Relaxed structures: Ta5GaB2

One point defect at a time was put into Ta5GaB2: Ga vacancy; Ga-on-Ta antisite (14-fold site); Ga-on-Ta antisite (3-fold site). The perfect cell has 32 atoms. Its lattice was held, and the atoms relaxed.

Ta5GaB2 (Fmmm), relaxed in BEEF-vdW (VASP):
{"group": "Fmmm", "cell": {"a": 8.897, "b": 8.897, "c": 11.71}, "sites": [["B", "8g", 0.1218, 0, 0.5], ["B", "8h", 0, 0.1219, 0], ["Ga", "8f", 0.25, 0.25, 0.25], ["Ta", "8e", 0.25, 0.25, 0], ["Ta", "16m", 0, 0.1663, 0.3642], ["Ta", "16n", 0.1664, 0, 0.1358]]}

A neutral Ga vacancy in Ta5GaB2 (Fmmm), 32-atom cell, relaxed in r2SCAN (our DFT code):
{"group": "C222", "cell": {"a": 8.849, "b": 11.655, "c": 8.849}, "sites": [["B", "4k", 0.25, 0.25, 0.1316], ["B", "4k", 0.25, 0.25, 0.3676], ["B", "8l", 0.1323, 0.253, 0.7521], ["Ga", "2b", 0, 0.5, 0], ["Ga", "2c", 0, 0.5, 0.5], ["Ga", "2d", 0, 0, 0.5], ["Ta", "4g", 0, 0.2571, 0], ["Ta", "4h", 0, 0.2496, 0.5], ["Ta", "8l", 0.0775, 0.1146, 0.244], ["Ta", "8l", 0.0852, 0.3872, 0.2507], ["Ta", "8l", 0.2418, 0.1131, 0.9206], ["Ta", "8l", 0.2494, 0.1138, 0.5839]]}

A neutral Ga vacancy in Ta5GaB2 (Fmmm), 32-atom cell, relaxed in PBEsol (our DFT code):
{"group": "C222", "cell": {"a": 8.807, "b": 11.599, "c": 8.808}, "sites": [["B", "4k", 0.25, 0.25, 0.1314], ["B", "4k", 0.25, 0.25, 0.3676], ["B", "8l", 0.1322, 0.2528, 0.7521], ["Ga", "2b", 0, 0.5, 0], ["Ga", "2c", 0, 0.5, 0.5], ["Ga", "2d", 0, 0, 0.5], ["Ta", "4g", 0, 0.2565, 0], ["Ta", "4h", 0, 0.2496, 0.5], ["Ta", "8l", 0.0777, 0.1144, 0.2441], ["Ta", "8l", 0.0853, 0.3871, 0.2506], ["Ta", "8l", 0.2421, 0.113, 0.9205], ["Ta", "8l", 0.2495, 0.1138, 0.584]]}

A neutral Ga vacancy in Ta5GaB2 (Fmmm), 32-atom cell, relaxed in BEEF-vdW (VASP):
{"group": "C222", "cell": {"a": 8.897, "b": 11.71, "c": 8.897}, "sites": [["B", "4k", 0.25, 0.25, 0.1297], ["B", "4k", 0.25, 0.25, 0.3692], ["B", "8l", 0.1307, 0.253, 0.7522], ["Ga", "2b", 0, 0.5, 0], ["Ga", "2c", 0, 0.5, 0.5], ["Ga", "2d", 0, 0, 0.5], ["Ta", "4g", 0, 0.2571, 0], ["Ta", "4h", 0, 0.2495, 0.5], ["Ta", "8l", 0.0785, 0.1142, 0.2434], ["Ta", "8l", 0.0864, 0.3873, 0.2508], ["Ta", "8l", 0.2413, 0.1127, 0.9195], ["Ta", "8l", 0.2496, 0.1138, 0.5849]]}

A neutral Ga vacancy in Ta5GaB2 (Fmmm), 32-atom cell, relaxed in r2SCAN+D3(BJ) (our DFT code):
{"group": "C222", "cell": {"a": 8.815, "b": 11.605, "c": 8.815}, "sites": [["B", "4k", 0.25, 0.25, 0.1317], ["B", "4k", 0.25, 0.25, 0.3674], ["B", "8l", 0.1325, 0.253, 0.7522], ["Ga", "2b", 0, 0.5, 0], ["Ga", "2c", 0, 0.5, 0.5], ["Ga", "2d", 0, 0, 0.5], ["Ta", "4g", 0, 0.2572, 0], ["Ta", "4h", 0, 0.2495, 0.5], ["Ta", "8l", 0.0774, 0.1143, 0.2438], ["Ta", "8l", 0.0853, 0.3874, 0.2507], ["Ta", "8l", 0.2415, 0.1127, 0.9205], ["Ta", "8l", 0.2494, 0.1135, 0.5839]]}

A neutral Ga-on-Ta antisite (14-fold site) in Ta5GaB2 (Fmmm), 32-atom cell, relaxed in r2SCAN (our DFT code):
{"group": "C2/m", "cell": {"a": 8.849, "b": 11.655, "c": 8.849, "beta": 90.0}, "sites": [["B", "4i", 0.1338, 0.5, 0.2488], ["B", "4i", 0.1382, 0, 0.7435], ["B", "4i", 0.2431, 0.5, 0.8612], ["B", "4i", 0.249, 0, 0.367], ["Ga", "2a", 0, 0, 0], ["Ga", "4g", 0, 0.2591, 0], ["Ga", "4h", 0, 0.2489, 0.5], ["Ta", "2b", 0, 0.5, 0], ["Ta", "2c", 0, 0, 0.5], ["Ta", "2d", 0, 0.5, 0.5], ["Ta", "8j", 0.0819, 0.1366, 0.2465], ["Ta", "8j", 0.0826, 0.3625, 0.7488], ["Ta", "8j", 0.2454, 0.1368, 0.9197], ["Ta", "8j", 0.2496, 0.3627, 0.417]]}

A neutral Ga-on-Ta antisite (14-fold site) in Ta5GaB2 (Fmmm), 32-atom cell, relaxed in PBEsol (our DFT code):
{"group": "C2/m", "cell": {"a": 8.807, "b": 11.599, "c": 8.808, "beta": 90.0}, "sites": [["B", "4i", 0.1334, 0.5, 0.2486], ["B", "4i", 0.1377, 0, 0.7436], ["B", "4i", 0.243, 0.5, 0.8616], ["B", "4i", 0.2489, 0, 0.3673], ["Ga", "2a", 0, 0, 0], ["Ga", "4g", 0, 0.2589, 0], ["Ga", "4h", 0, 0.2488, 0.5], ["Ta", "2b", 0, 0.5, 0], ["Ta", "2c", 0, 0, 0.5], ["Ta", "2d", 0, 0.5, 0.5], ["Ta", "8j", 0.0818, 0.1364, 0.2465], ["Ta", "8j", 0.0827, 0.3625, 0.7487], ["Ta", "8j", 0.2454, 0.1366, 0.9197], ["Ta", "8j", 0.2496, 0.3628, 0.417]]}

A neutral Ga-on-Ta antisite (14-fold site) in Ta5GaB2 (Fmmm), 32-atom cell, relaxed in BEEF-vdW (VASP):
{"group": "C2/m", "cell": {"a": 8.897, "b": 11.71, "c": 8.897, "beta": 90.0}, "sites": [["B", "4i", 0.1325, 0.5, 0.2489], ["B", "4i", 0.1375, 0, 0.7431], ["B", "4i", 0.2427, 0.5, 0.862], ["B", "4i", 0.2491, 0, 0.3682], ["Ga", "2a", 0, 0, 0], ["Ga", "4g", 0, 0.2587, 0], ["Ga", "4h", 0, 0.2488, 0.5], ["Ta", "2b", 0, 0.5, 0], ["Ta", "2c", 0, 0, 0.5], ["Ta", "2d", 0, 0.5, 0.5], ["Ta", "8j", 0.0825, 0.1365, 0.2466], ["Ta", "8j", 0.0833, 0.3625, 0.7487], ["Ta", "8j", 0.2456, 0.1366, 0.919], ["Ta", "8j", 0.2495, 0.3626, 0.4163]]}

A neutral Ga-on-Ta antisite (14-fold site) in Ta5GaB2 (Fmmm), 32-atom cell, relaxed in r2SCAN+D3(BJ) (our DFT code):
{"group": "C2/m", "cell": {"a": 8.815, "b": 11.605, "c": 8.815, "beta": 90.0}, "sites": [["B", "4i", 0.1338, 0.5, 0.2487], ["B", "4i", 0.1379, 0, 0.7439], ["B", "4i", 0.2433, 0.5, 0.8614], ["B", "4i", 0.2489, 0, 0.3671], ["Ga", "2a", 0, 0, 0], ["Ga", "4g", 0, 0.259, 0], ["Ga", "4h", 0, 0.2488, 0.5], ["Ta", "2b", 0, 0.5, 0], ["Ta", "2c", 0, 0, 0.5], ["Ta", "2d", 0, 0.5, 0.5], ["Ta", "8j", 0.0819, 0.1369, 0.2464], ["Ta", "8j", 0.0827, 0.3623, 0.7488], ["Ta", "8j", 0.2453, 0.137, 0.9198], ["Ta", "8j", 0.2497, 0.3624, 0.4169]]}

A neutral Ga-on-Ta antisite (3-fold site) in Ta5GaB2 (Fmmm), 32-atom cell, relaxed in r2SCAN (our DFT code):
32
Lattice="-3.1288 3.1288 -5.8277 3.1288 -3.1288 -5.8277 -6.2575 -6.2575 0" pbc="T T T"
Ta -4.15 -5.217 -10.072
Ta -2.048 -1.018 -10.086
Ga -3.105 -3.113 -8.753
Ga -6.234 -6.243 -8.746
Ta -4.163 -7.292 -7.406
Ta -2.081 -5.209 -7.429
Ta -5.195 -4.162 -7.391
Ta -1.046 -2.063 -7.441
Ta -4.176 -1.047 -7.44
Ta -2.091 1.037 -7.437
B -0.637 -3.766 -5.893
B 0.747 -2.382 -5.872
B -2.366 -7.009 -5.848
Ta -6.256 -6.242 -5.843
Ta -0.024 -6.22 -5.808
B -3.88 -5.495 -5.848
B -7.013 -3.884 -5.829
Ta -3.092 -3.153 -5.808
B -5.483 -2.354 -5.836
B -2.392 -0.749 -5.85
B -3.878 0.736 -5.85
Ta -4.247 -7.376 -4.277
Ta -1.018 -2.048 -4.258
Ta -5.217 -4.15 -4.244
Ta -4.181 -1.052 -4.246
Ta -2.08 1.049 -4.247
Ga -2.377 -5.505 -3.869
Ga -6.243 -6.234 -2.919
Ga -3.113 -3.105 -2.925
Ta -4.162 -5.195 -1.563
Ta -2.063 -1.046 -1.613
Ta -6.242 -6.256 -0.015

A neutral Ga-on-Ta antisite (3-fold site) in Ta5GaB2 (Fmmm), 32-atom cell, relaxed in PBEsol (our DFT code):
32
Lattice="-3.1139 3.1139 -5.7996 3.1139 -3.1139 -5.7996 -6.2279 -6.2279 0" pbc="T T T"
Ta -4.128 -5.195 -10.025
Ta -2.042 -1.014 -10.036
Ga -6.204 -6.214 -8.705
Ga -3.09 -3.1 -8.709
Ta -4.145 -7.259 -7.371
Ta -2.07 -5.183 -7.388
Ta -5.171 -4.144 -7.355
Ta -1.041 -2.053 -7.403
Ta -4.154 -1.04 -7.402
Ta -2.08 1.033 -7.399
B -0.64 -3.754 -5.864
B -2.359 -6.976 -5.818
Ta -6.228 -6.213 -5.813
Ta -0.024 -6.192 -5.78
B -3.862 -5.473 -5.818
B -6.982 -3.868 -5.802
Ta -3.078 -3.138 -5.78
B 0.742 -2.372 -5.841
B -5.455 -2.341 -5.812
B -2.38 -0.748 -5.822
B -3.862 0.733 -5.822
Ta -4.222 -7.336 -4.255
Ta -5.195 -4.128 -4.225
Ta -1.014 -2.042 -4.236
Ta -4.162 -1.048 -4.228
Ta -2.072 1.042 -4.228
Ga -2.347 -5.461 -3.866
Ga -6.214 -6.204 -2.905
Ga -3.1 -3.09 -2.909
Ta -4.144 -5.171 -1.555
Ta -2.053 -1.041 -1.604
Ta -6.213 -6.228 -0.013

A neutral Ga-on-Ta antisite (3-fold site) in Ta5GaB2 (Fmmm), 32-atom cell, relaxed in BEEF-vdW (VASP):
32
Lattice="-3.1454 3.1454 -5.8551 3.1454 -3.1454 -5.8551 -6.2908 -6.2908 0" pbc="T T T"
Ta -4.164 -5.256 -10.121
Ta -2.066 -1.02 -10.128
Ga -6.267 -6.276 -8.787
Ga -3.122 -3.132 -8.792
Ta -2.097 -5.243 -7.457
Ta -1.047 -2.08 -7.475
Ta -4.19 -1.045 -7.47
Ta -2.108 1.037 -7.472
Ta -4.181 -7.326 -7.442
Ta -5.232 -4.178 -7.426
B -2.369 -7.068 -5.881
Ta -6.291 -6.277 -5.868
B -3.923 -5.515 -5.881
B -7.067 -3.922 -5.857
B -0.65 -3.795 -5.914
B -5.497 -2.352 -5.867
B 0.755 -2.39 -5.895
B -2.393 -0.764 -5.875
B -3.909 0.752 -5.875
Ta -0.024 -6.255 -5.834
Ta -3.11 -3.17 -5.834
Ta -4.259 -7.405 -4.296
Ta -5.256 -4.164 -4.265
Ta -1.02 -2.066 -4.273
Ta -4.197 -1.052 -4.264
Ta -2.1 1.046 -4.264
Ga -2.362 -5.507 -3.922
Ga -6.276 -6.267 -2.932
Ga -3.132 -3.122 -2.936
Ta -4.178 -5.232 -1.571
Ta -2.08 -1.047 -1.62
Ta -6.277 -6.291 -0.013

A neutral Ga-on-Ta antisite (3-fold site) in Ta5GaB2 (Fmmm), 32-atom cell, relaxed in r2SCAN+D3(BJ) (our DFT code):
32
Lattice="-3.1165 3.1165 -5.8026 3.1165 -3.1165 -5.8026 -6.2329 -6.2329 0" pbc="T T T"
Ta -4.134 -5.197 -10.025
Ta -2.042 -1.014 -10.038
Ga -6.21 -6.219 -8.709
Ga -3.094 -3.1 -8.715
Ta -4.147 -7.264 -7.377
Ta -2.072 -5.189 -7.399
Ta -5.176 -4.146 -7.363
Ta -1.042 -2.057 -7.411
Ta -4.159 -1.043 -7.413
Ta -2.083 1.033 -7.407
B -0.638 -3.754 -5.865
B -2.358 -6.979 -5.82
Ta -6.232 -6.218 -5.817
Ta -0.025 -6.196 -5.783
B -3.863 -5.474 -5.82
B -6.984 -3.867 -5.803
Ta -3.08 -3.142 -5.783
B 0.744 -2.373 -5.844
B -5.463 -2.347 -5.812
B -2.384 -0.746 -5.825
B -3.862 0.732 -5.825
Ta -4.227 -7.344 -4.254
Ta -5.197 -4.134 -4.223
Ta -1.014 -2.042 -4.235
Ta -4.165 -1.048 -4.225
Ta -2.072 1.044 -4.226
Ga -2.358 -5.475 -3.866
Ga -6.219 -6.21 -2.906
Ga -3.1 -3.094 -2.912
Ta -4.146 -5.176 -1.56
Ta -2.057 -1.042 -1.608
Ta -6.218 -6.232 -0.014
